Relaxed structures: TiSiO4

Hydrostatic pressure was applied to TiSiO4. The atoms and the lattice relaxed at each pressure.

TiSiO4 (P-3m1), at 2 GPa, relaxed in r2SCAN (VASP):
{"group": "P-3m1", "cell": {"a": 5.387, "c": 9.473}, "sites": [["O", "2d", "1/3", "2/3", 0.2789], ["O", "3e", 0, 0.5, 0], ["O", "3f", 0, 0.5, 0.5], ["Si", "2d", "1/3", "2/3", 0.4489], ["Ti", "2d", "1/3", "2/3", 0.0875]]}

TiSiO4 (P-3m1), at 2 GPa, relaxed in PBE (Quantum ESPRESSO):
{"group": "P-3m1", "cell": {"a": 5.427, "c": 9.513}, "sites": [["O", "2d", "1/3", "2/3", 0.2781], ["O", "3e", 0, 0.5, 0], ["O", "3f", 0, 0.5, 0.5], ["Si", "2d", "1/3", "2/3", 0.4486], ["Ti", "2d", "1/3", "2/3", 0.0867]]}

TiSiO4 (P-3m1), at 4 GPa, relaxed in r2SCAN (VASP):
{"group": "P-3m1", "cell": {"a": 5.352, "c": 9.449}, "sites": [["O", "2d", "1/3", "2/3", 0.2791], ["O", "3e", 0, 0.5, 0], ["O", "3f", 0, 0.5, 0.5], ["Si", "2d", "1/3", "2/3", 0.4489], ["Ti", "2d", "1/3", "2/3", 0.0882]]}

TiSiO4 (P-3m1), at 4 GPa, relaxed in PBE (Quantum ESPRESSO):
{"group": "P-3m1", "cell": {"a": 5.389, "c": 9.486}, "sites": [["O", "2d", "1/3", "2/3", 0.2783], ["O", "3e", 0, 0.5, 0], ["O", "3f", 0, 0.5, 0.5], ["Si", "2d", "1/3", "2/3", 0.4485], ["Ti", "2d", "1/3", "2/3", 0.0874]]}

TiSiO4 (P-3m1), at 6 GPa, relaxed in r2SCAN (VASP):
{"group": "P-3m1", "cell": {"a": 5.318, "c": 9.427}, "sites": [["O", "2d", "1/3", "2/3", 0.2793], ["O", "3e", 0, 0.5, 0], ["O", "3f", 0, 0.5, 0.5], ["Si", "2d", "1/3", "2/3", 0.4488], ["Ti", "2d", "1/3", "2/3", 0.0889]]}

TiSiO4 (P-3m1), at 6 GPa, relaxed in PBE (Quantum ESPRESSO):
{"group": "P-3m1", "cell": {"a": 5.354, "c": 9.463}, "sites": [["O", "2d", "1/3", "2/3", 0.2785], ["O", "3e", 0, 0.5, 0], ["O", "3f", 0, 0.5, 0.5], ["Si", "2d", "1/3", "2/3", 0.4484], ["Ti", "2d", "1/3", "2/3", 0.0881]]}

TiSiO4 (P-3m1), at 8 GPa, relaxed in r2SCAN (VASP):
{"group": "P-3m1", "cell": {"a": 5.286, "c": 9.408}, "sites": [["O", "2d", "1/3", "2/3", 0.2795], ["O", "3e", 0, 0.5, 0], ["O", "3f", 0, 0.5, 0.5], ["Si", "2d", "1/3", "2/3", 0.4486], ["Ti", "2d", "1/3", "2/3", 0.0895]]}

TiSiO4 (P-3m1), at 8 GPa, relaxed in PBE (Quantum ESPRESSO):
{"group": "P-3m1", "cell": {"a": 5.32, "c": 9.442}, "sites": [["O", "2d", "1/3", "2/3", 0.2787], ["O", "3e", 0, 0.5, 0], ["O", "3f", 0, 0.5, 0.5], ["Si", "2d", "1/3", "2/3", 0.4483], ["Ti", "2d", "1/3", "2/3", 0.0887]]}
